Computed properties of Pb3MoO6 (R-3)

This crystal was derived from Ca3MoO6 (R-3) by replacing Ca by Pb.

How was it computed?
HSE06: hybrid DFT (our DFT code), gave the structure
r2SCAN: meta-GGA DFT (our DFT code), relaxed for itself
PET-OMat-S: machine-learned potential, relaxed for itself
MS1: meta-GGA DFT (VASP), at the HSE06 geometry

Computing times, on virtual CPUs of a shared AMD EPYC server
Method | k-points | One run
HSE06 (our DFT code) | 3×3×3 | 53 s on 2 CPUs
r2SCAN (our DFT code) | 4×4×4 | 1.8 min on 1 CPU
MS1 (VASP) | 4×4×4 | not given
r2SCAN+rVV10 (our DFT code) | 4×4×4 | 30 s on 2 CPUs
HSE12s (our DFT code) | 3×3×3 | 72 s on 2 CPUs
PET-OMat-S | n/a | under 1 s on 1 CPU
One run is the wall time to compute the 20-atom cell from scratch, at fixed geometry with those k-points, plus any analysis of its bands, orbitals and charges, which differs between methods. Semilocal runs correct the energies, forces and stresses of HSE06 (our DFT code) and HSE12s (our DFT code) for a coarse k-mesh, and a single run's time leaves them out.

Spin-orbit coupling is left out of the properties listed below, though the crystal holds Pb. MS1 is a meta-GGA “made simple”, with one fitted parameter. MS1 typically makes a semiconductor's gap 0.6 eV too narrow. The HSE06 k-mesh is coarse, which can put its gap about 0.05 eV off.

Where are the atoms?
{"space_group": "R-3 (No. 148, hexagonal axes)", "abc_angstrom": [10.252, 10.252, 10.876], "angles": [90, 90, 120], "sites": [["O", "18f", 0.1581, 0.1437, 0.1036], ["O", "18f", 0.0522, 0.1746, 0.4004], ["Pb", "18f", 0.0399, 0.2605, 0.2062], ["Mo", "3a", 0, 0, 0], ["Mo", "3b", 0, 0, 0.5]]}

Mo has 6 O at 1.92 Å; Pb has 6 O at 2.32 to 2.95 Å.

What does the calculation predict?
Property | Method and value
Band gap (eV) | HSE06 gives 2.11, r2SCAN gives 1.40, MS1 gives 1.41
Formation energy (eV/atom) | HSE06 gives −1.363, r2SCAN gives −1.578
Volume per atom (Å³) | HSE06 gives 16.50, r2SCAN gives 16.41, PET-OMat-S gives 16.95
Bulk modulus (GPa) | PET-OMat-S gives 78
Harmonic-mean electron mass (m_e) | r2SCAN gives 0.518
Harmonic-mean hole mass (m_e) | r2SCAN gives 0.54
Shear modulus (GPa) | PET-OMat-S gives 18
Debye temperature from elasticity (K) | PET-OMat-S gives 194

In HSE06 the gap is direct.

What is known of its stability?
At 0 K, HSE06 finds it unstable, with imaginary vibration at the zone centre (down to 107i cm⁻¹).